Relaxed structures: Mo2SSe3

Biaxial strain was applied to Mo2SSe3 in the (0001) plane. Positive strain is tensile. The atoms and the rest of the lattice relaxed, so that the only stress is the imposed one.

Mo2SSe3 (P3m1), -1.5% biaxial strain in the (0001) plane, relaxed in PBE+D3(BJ) (VASP):
{"group": "P3m1", "cell": {"a": 3.197, "c": 12.634}, "sites": [["Mo", "1a", 0, 0, 0.2525], ["Mo", "1c", "2/3", "1/3", 0.7426], ["S", "1a", 0, 0, 0.6211], ["Se", "1a", 0, 0, 0.8786], ["Se", "1c", "2/3", "1/3", 0.1176], ["Se", "1c", "2/3", "1/3", 0.3876]]}

Mo2SSe3 (P3m1), -1.5% biaxial strain in the (0001) plane, relaxed in LDA (GPAW):
{"group": "P3m1", "cell": {"a": 3.165, "c": 12.639}, "sites": [["Mo", "1a", 0, 0, 0.2527], ["Mo", "1c", "2/3", "1/3", 0.7426], ["S", "1a", 0, 0, 0.6221], ["Se", "1a", 0, 0, 0.877], ["Se", "1c", "2/3", "1/3", 0.1194], ["Se", "1c", "2/3", "1/3", 0.3862]]}

Mo2SSe3 (P3m1), -0.75% biaxial strain in the (0001) plane, relaxed in PBE+D3(BJ) (VASP):
{"group": "P3m1", "cell": {"a": 3.221, "c": 12.595}, "sites": [["Mo", "1a", 0, 0, 0.2525], ["Mo", "1c", "2/3", "1/3", 0.7426], ["S", "1a", 0, 0, 0.6214], ["Se", "1a", 0, 0, 0.8783], ["Se", "1c", "2/3", "1/3", 0.1179], ["Se", "1c", "2/3", "1/3", 0.3873]]}

Mo2SSe3 (P3m1), -0.75% biaxial strain in the (0001) plane, relaxed in LDA (GPAW):
{"group": "P3m1", "cell": {"a": 3.189, "c": 12.592}, "sites": [["Mo", "1a", 0, 0, 0.2527], ["Mo", "1c", "2/3", "1/3", 0.7426], ["S", "1a", 0, 0, 0.6224], ["Se", "1a", 0, 0, 0.8768], ["Se", "1c", "2/3", "1/3", 0.1196], ["Se", "1c", "2/3", "1/3", 0.386]]}

Mo2SSe3 (P3m1), +0.75% biaxial strain in the (0001) plane, relaxed in PBE+D3(BJ) (VASP):
{"group": "P3m1", "cell": {"a": 3.27, "c": 12.521}, "sites": [["Mo", "1a", 0, 0, 0.2524], ["Mo", "1c", "2/3", "1/3", 0.7427], ["S", "1a", 0, 0, 0.622], ["Se", "1a", 0, 0, 0.8778], ["Se", "1c", "2/3", "1/3", 0.1184], ["Se", "1c", "2/3", "1/3", 0.3866]]}

Mo2SSe3 (P3m1), +0.75% biaxial strain in the (0001) plane, relaxed in LDA (GPAW):
{"group": "P3m1", "cell": {"a": 3.238, "c": 12.501}, "sites": [["Mo", "1a", 0, 0, 0.2526], ["Mo", "1c", "2/3", "1/3", 0.7427], ["S", "1a", 0, 0, 0.6229], ["Se", "1a", 0, 0, 0.8765], ["Se", "1c", "2/3", "1/3", 0.12], ["Se", "1c", "2/3", "1/3", 0.3854]]}

Mo2SSe3 (P3m1), +1.5% biaxial strain in the (0001) plane, relaxed in PBE+D3(BJ) (VASP):
{"group": "P3m1", "cell": {"a": 3.294, "c": 12.485}, "sites": [["Mo", "1a", 0, 0, 0.2523], ["Mo", "1c", "2/3", "1/3", 0.7427], ["S", "1a", 0, 0, 0.6223], ["Se", "1a", 0, 0, 0.8776], ["Se", "1c", "2/3", "1/3", 0.1187], ["Se", "1c", "2/3", "1/3", 0.3862]]}

Mo2SSe3 (P3m1), +1.5% biaxial strain in the (0001) plane, relaxed in LDA (GPAW):
{"group": "P3m1", "cell": {"a": 3.262, "c": 12.458}, "sites": [["Mo", "1a", 0, 0, 0.2525], ["Mo", "1c", "2/3", "1/3", 0.7427], ["S", "1a", 0, 0, 0.6231], ["Se", "1a", 0, 0, 0.8763], ["Se", "1c", "2/3", "1/3", 0.1202], ["Se", "1c", "2/3", "1/3", 0.3851]]}

Mo2SSe3 (P3m1), +1.5% biaxial strain in the (0001) plane, other dimensions held, relaxed in PBE+D3(BJ) (VASP):
{"group": "P3m1", "cell": {"a": 3.294, "c": 12.558}, "sites": [["Mo", "1a", 0, 0, 0.2523], ["Mo", "1c", "2/3", "1/3", 0.7428], ["S", "1a", 0, 0, 0.623], ["Se", "1a", 0, 0, 0.877], ["Se", "1c", "2/3", "1/3", 0.1194], ["Se", "1c", "2/3", "1/3", 0.3855]]}

Mo2SSe3 (P3m1), +1.5% biaxial strain in the (0001) plane, other dimensions held, relaxed in LDA (GPAW):
{"group": "P3m1", "cell": {"a": 3.262, "c": 12.543}, "sites": [["Mo", "1a", 0, 0, 0.2526], ["Mo", "1c", "2/3", "1/3", 0.7427], ["S", "1a", 0, 0, 0.6239], ["Se", "1a", 0, 0, 0.8754], ["Se", "1c", "2/3", "1/3", 0.1211], ["Se", "1c", "2/3", "1/3", 0.3843]]}
